Relaxed structures: Mg3CrN4

In Mg3CrN4, one N atom in 16 (site 2 of 3) was replaced by C or O. All runs used one cell of 32 atoms, in which the atoms and the lattice relaxed.

Mg3CrN4 (Pmn21), relaxed in HSE06:
{"group": "Pmn2_1", "cell": {"a": 6.536, "b": 5.662, "c": 5.144}, "sites": [["Cr", "2a", 0, 0.8254, 0.4893], ["Mg", "2a", 0, 0.1515, 0.0006], ["Mg", "4b", 0.2469, 0.3278, 0.4989], ["N", "2a", 0, 0.1152, 0.592], ["N", "2a", 0, 0.8207, 0.1599], ["N", "4b", 0.2201, 0.6826, 0.5939]]}

Mg3CrN4 (Pmn21), relaxed in PBEsol:
{"group": "Pmn2_1", "cell": {"a": 6.556, "b": 5.681, "c": 5.144}, "sites": [["Cr", "2a", 0, 0.826, 0.4898], ["Mg", "2a", 0, 0.1527, 0.0012], ["Mg", "4b", 0.247, 0.3284, 0.4994], ["N", "2a", 0, 0.1176, 0.5924], ["N", "2a", 0, 0.8217, 0.157], ["N", "4b", 0.2216, 0.6822, 0.5941]]}

C substituting for N (site 2 of 3) in Mg3CrN4 (Pmn21), 1 in 16, spin-polarized, relaxed in HSE06:
32
Lattice="0 5.6786 5.2173 0 -5.6491 5.1851 6.5339 0.0148 5.2012" pbc="T T T"
N 0 -0.689 2.03
Cr 0 0.986 2.529
C 0 1.051 4.274
N 0 -4.643 4.363
N 1.816 -1.784 4.718
N 3.228 0.677 4.727
Mg 1.673 -3.802 5.165
Mg 0 4.794 5.184
Cr 3.248 -0.969 5.26
Mg 0 -0.869 5.254
Mg 1.675 1.925 5.302
N 3.267 -1.004 6.957
N 3.267 4.659 6.973
N 1.463 -3.849 7.264
N 5.071 1.815 7.28
N 0 -0.636 7.359
N 1.445 1.82 7.364
Mg 3.259 -4.806 7.804
Mg 1.619 -1.851 7.811
Mg 4.938 -1.814 7.826
Mg 3.275 0.858 7.82
Mg 4.915 3.813 7.827
Mg 1.596 3.85 7.842
Cr 0 1.008 7.888
N 1.861 -1.753 9.891
N 4.718 -1.769 9.919
N 3.306 0.692 9.928
N 4.673 3.911 9.907
Mg 4.861 -3.787 10.367
Cr 3.286 -0.954 10.461
Mg 4.859 1.94 10.503
N 5.089 1.835 12.565

C substituting for N (site 2 of 3) in Mg3CrN4 (Pmn21), 1 in 16, spin-polarized, relaxed in PBEsol:
32
Lattice="0 5.6958 5.2158 0 -5.6689 5.1865 6.5517 0.0134 5.2012" pbc="T T T"
N 0 -0.704 2.028
Cr 0 0.985 2.531
C 0 1.048 4.28
N 0 -4.664 4.382
N 1.81 -1.794 4.719
N 3.235 0.69 4.724
Mg 1.676 -3.812 5.164
Mg 0 4.801 5.178
Cr 3.258 -0.971 5.258
Mg 0 -0.872 5.253
Mg 1.673 1.93 5.296
N 3.279 -1.005 6.973
N 3.273 4.678 6.987
N 1.479 -3.86 7.259
N 5.072 1.823 7.274
N 0 -0.654 7.359
N 1.459 1.827 7.365
Mg 3.266 -4.816 7.803
Mg 1.625 -1.864 7.807
Mg 4.951 -1.825 7.828
Mg 3.286 0.867 7.818
Mg 4.926 3.818 7.822
Mg 1.6 3.857 7.843
Cr 0 1.006 7.887
N 1.856 -1.764 9.888
N 4.742 -1.78 9.921
N 3.316 0.703 9.925
N 4.696 3.918 9.903
Mg 4.875 -3.799 10.365
Cr 3.294 -0.958 10.46
Mg 4.878 1.944 10.497
N 5.093 1.841 12.566

C substituting for N (site 2 of 3) in Mg3CrN4 (Pmn21), 1 in 16, spin-polarized, relaxed in r2SCAN:
32
Lattice="0 5.6928 5.2207 0 -5.6654 5.1909 6.5529 0.0137 5.2058" pbc="T T T"
N 0 -0.702 2.028
Cr 0 0.986 2.532
C 0 1.046 4.293
N 0 -4.658 4.384
N 1.812 -1.792 4.719
N 3.238 0.691 4.728
Mg 1.676 -3.81 5.169
Mg 0 4.802 5.183
Cr 3.258 -0.97 5.264
Mg 0 -0.878 5.261
Mg 1.677 1.929 5.303
N 3.277 -1.004 6.978
N 3.276 4.675 6.993
N 1.476 -3.859 7.265
N 5.077 1.82 7.28
N 0 -0.654 7.366
N 1.458 1.827 7.369
Mg 3.268 -4.814 7.811
Mg 1.626 -1.861 7.817
Mg 4.951 -1.822 7.831
Mg 3.285 0.866 7.826
Mg 4.927 3.818 7.832
Mg 1.602 3.857 7.846
Cr 0 1.007 7.895
N 1.857 -1.764 9.898
N 4.741 -1.779 9.925
N 3.315 0.705 9.933
N 4.696 3.915 9.913
Mg 4.877 -3.796 10.375
Cr 3.295 -0.956 10.47
Mg 4.876 1.943 10.509
N 5.095 1.841 12.574

O substituting for N (site 2 of 3) in Mg3CrN4 (Pmn21), 1 in 16, spin-polarized, relaxed in HSE06:
32
Lattice="0 5.6897 5.1261 0 -5.6813 5.1168 6.5344 0.0042 5.1214" pbc="T T T"
N 0 -0.684 2.12
Cr 0 0.961 2.565
N 0 -4.648 4.312
O 0 0.996 4.41
N 1.828 -1.796 4.627
N 3.264 0.656 4.643
Mg 1.665 -3.806 5.14
Mg 0 -0.863 5.121
Mg 1.644 1.859 5.097
Mg 0 4.838 5.114
Cr 3.267 -0.986 5.17
N 3.254 -1.004 6.859
N 3.28 4.682 6.863
N 1.462 -3.846 7.227
N 0 -0.641 7.218
N 1.433 1.804 7.184
N 5.073 1.839 7.231
Mg 3.269 -4.81 7.657
Mg 1.612 -1.852 7.693
Mg 4.901 -1.877 7.662
Mg 3.265 0.875 7.662
Cr 0 1.002 7.739
Mg 1.634 3.809 7.666
Mg 4.922 3.833 7.698
N 4.706 -1.791 9.748
N 1.818 -1.798 9.779
N 3.27 0.66 9.765
N 4.717 3.888 9.784
Mg 4.89 1.863 10.219
Mg 4.869 -3.802 10.262
Cr 3.268 -0.982 10.291
N 5.101 1.809 12.306

O substituting for N (site 2 of 3) in Mg3CrN4 (Pmn21), 1 in 16, spin-polarized, relaxed in PBEsol:
32
Lattice="0 5.7019 5.1191 0 -5.6995 5.1165 6.5595 0.0012 5.1178" pbc="T T T"
N 0 -0.686 2.115
Cr 0 0.986 2.578
N 0 -4.676 4.328
O 0 1.012 4.414
N 1.824 -1.807 4.632
N 3.276 0.673 4.643
Mg 1.668 -3.819 5.12
Mg 0 -0.873 5.098
Mg 1.659 1.873 5.102
Mg 0 4.838 5.114
Cr 3.282 -0.991 5.165
N 3.276 -1.014 6.873
N 3.284 4.686 6.875
N 1.464 -3.882 7.227
N 0 -0.661 7.195
N 1.45 1.81 7.181
N 5.096 1.818 7.228
Mg 3.292 -4.832 7.659
Mg 1.616 -1.86 7.67
Mg 4.93 -1.884 7.664
Mg 3.267 0.868 7.66
Cr 0 0.996 7.729
Mg 1.63 3.817 7.665
Mg 4.943 3.841 7.672
N 4.736 -1.805 9.75
N 1.816 -1.814 9.756
N 3.284 0.675 9.761
N 4.743 3.887 9.758
Mg 4.892 -3.818 10.237
Mg 4.901 1.874 10.22
Cr 3.278 -0.99 10.283
N 5.11 1.811 12.299

O substituting for N (site 2 of 3) in Mg3CrN4 (Pmn21), 1 in 16, spin-polarized, relaxed in r2SCAN:
32
Lattice="0 5.7084 5.1234 0 -5.6988 5.1128 6.5558 0.0048 5.1181" pbc="T T T"
N 0 -0.698 2.116
Cr 0 0.961 2.562
N 0 -4.667 4.326
O 0 0.996 4.417
N 1.824 -1.805 4.623
N 3.276 0.673 4.639
Mg 1.669 -3.816 5.133
Mg 0 -0.871 5.113
Mg 1.65 1.868 5.087
Mg 0 4.848 5.11
Cr 3.277 -0.986 5.166
N 3.266 -1.003 6.872
N 3.29 4.701 6.877
N 1.473 -3.857 7.224
N 0 -0.656 7.209
N 1.446 1.814 7.175
N 5.083 1.847 7.229
Mg 3.282 -4.82 7.65
Mg 1.618 -1.858 7.685
Mg 4.916 -1.885 7.654
Mg 3.274 0.883 7.656
Cr 0 1.004 7.732
Mg 1.64 3.819 7.66
Mg 4.938 3.845 7.69
N 4.731 -1.8 9.741
N 1.815 -1.805 9.771
N 3.28 0.678 9.757
N 4.741 3.899 9.776
Mg 4.906 1.873 10.205
Mg 4.886 -3.811 10.251
Cr 3.278 -0.981 10.285
N 5.11 1.819 12.294
